Computed properties of LuYZrTa (Pmm2)

The starting structure is that of HfZr (P-6m2), with half of the Zr replaced by Lu and Hf replaced by equal parts of Y and Ta in one ordered arrangement.

How was it computed?
VASP relaxed the cell in r2SCAN, with PBE PAW potentials (Y_sv, Zr_sv, Lu, Ta_pv), a 500 eV cutoff, Gaussian smearing of 0.1 eV. That geometry also served for revTPSS (VASP). A copy was also relaxed with PBEsol (GPAW) and the machine-learned potential SevenNet-l3i5.

Computing times, on virtual CPUs of a shared server
Method | k-points | One run
r2SCAN (VASP) | 12×8×7 | not given
r2SCAN (GPAW) | 12×8×7 | 3.2 min on 8 CPUs
PBEsol (GPAW) | 12×8×7 | 3.8 min on 2 CPUs
revTPSS (VASP) | 12×8×7 | not given
SevenNet-l3i5 | n/a | under 1 s on 1 CPU
One run is the wall time to compute the 4-atom cell from scratch, at fixed geometry with those k-points, plus any analysis of its bands, orbitals and charges, which differs between methods.

A machine-learned potential finds that this structure, once disturbed, distorts and gains at least 17 meV per atom. The density of states is a broadened average over interpolated bands, and can be 20% or more from the value at the Fermi level itself. The Fermi velocity is from interpolated bands, which at times puts it 10 to 20% too low.

Where are the atoms?
The crystal is orthorhombic (Pmm2). Its primitive cell in POSCAR format:
LuYZrTa
1.0
-3.2535 0 0
0 -5.1462 0
0 0 5.8938
Y Zr Lu Ta
1 1 1 1
Direct
0.5 0.5 0.1768
0 0 0.9601
0.5 0 0.5016
0 0.5 0.6948

What does the calculation predict?
Property | r2SCAN | PBEsol | SevenNet-l3i5 | revTPSS
Formation energy (eV/atom) | 0.236 | 0.231 | 0.247 | n/a
Volume per atom (Å³) | 24.67 | 23.51 | 24.81 | n/a
Bulk modulus (GPa) | n/a | n/a | 82 | n/a
Density of states at E_F (states/eV per atom) | 0.96 | 0.97 | n/a | 1.05
Mean Fermi velocity (10⁵ m/s) | 2.6 | 2.5 | n/a | 2.4

It has no band gap in r2SCAN.

What is known of its stability?
At 0 K, SevenNet-l3i5 finds a vibration that is very soft or unstable. In r2SCAN it is unstable against its elements.